Computed properties of YPdMn (Pmma)

This crystal was derived from YNiCu (P2/m) by replacing Cu by Mn, then replacing Ni by Pd.

The geometry is from PBEsol (our DFT code, 420 eV cutoff) under symmetry constraints. Values from the machine-learned potential PET-OMat-S and r2SCAN (our DFT code) follow a separate relaxation.

Computing times, on virtual CPUs of a shared AMD EPYC server
Method | k-points | One run
PBEsol (our DFT code) | 9×9×5 | 33 s on 1 CPU
r2SCAN (our DFT code) | 9×9×5 | 26 s on 1 CPU
OFR2 (VASP) | 9×9×5 | not given
PET-OMat-S | n/a | under 1 s on 1 CPU
One run is the wall time to compute the 6-atom cell from scratch, at fixed geometry with those k-points, plus any analysis of its bands, orbitals and charges, which differs between methods.

A machine-learned potential finds that this structure, once disturbed, distorts and gains at least 74 meV per atom. The properties listed below are for a state without spin. A further run found that under PBEsol a magnetic state lies lower, so the missing moment comes from the set-up and isn't that functional's prediction. Bulk YPdMn was computed without spin, since parallel spins gain little or nothing in it. At its relaxed geometry under PBEsol, an antiparallel start keeps its moments and ends about 45 meV per magnetic atom lower, so the moment, gap and stability given are not the ground state's. The formation energy's elemental references include antiferromagnetic fcc Mn. The density of states is a broadened average over interpolated bands, and can be 20% or more from the value at the Fermi level itself. A review of the runs doubts the formation energy from PBEsol (our DFT code), r2SCAN (our DFT code) and OFR2 (VASP), as a missing or small moment may come from starting with too little spin, or none.

Property | Method and value
Formation energy (eV/atom) | PBEsol gives −0.210, PET-OMat-S gives −0.307, r2SCAN gives −0.089
Volume per atom (Å³) | PBEsol gives 18.48, PET-OMat-S gives 20.18, r2SCAN gives 18.98
Bulk modulus (GPa) | PBEsol gives 114, PET-OMat-S gives 72, r2SCAN gives 110
Density of states at E_F (states/eV per atom) | PBEsol gives 0.78, r2SCAN gives 0.64
Shear modulus (GPa) | PBEsol gives 38, PET-OMat-S gives 30, r2SCAN gives 35

It has no band gap in PBEsol, and the states at the Fermi level are mainly Mn d. The hybrid HSE06 in our DFT code has no result, as it relaxes the crystal to another structure.

At 0 K, PBEsol finds no imaginary vibration at the zone centre, though PET-OMat-S finds it unstable, with imaginary vibration in a supercell of 24 atoms (down to 84i cm⁻¹).

The crystal is orthorhombic (Pmma). Its primitive cell in POSCAR format:
YPdMn
1.0
0 0 3.8998
3.9316 0 0
0 7.233 0
Pd Mn Y
2 2 2
Direct
0.25 0.5 0.8816
0.75 0.5 0.1184
0.25 0.5 0.5412
0.75 0.5 0.4588
0.25 0 0.2515
0.75 0 0.7485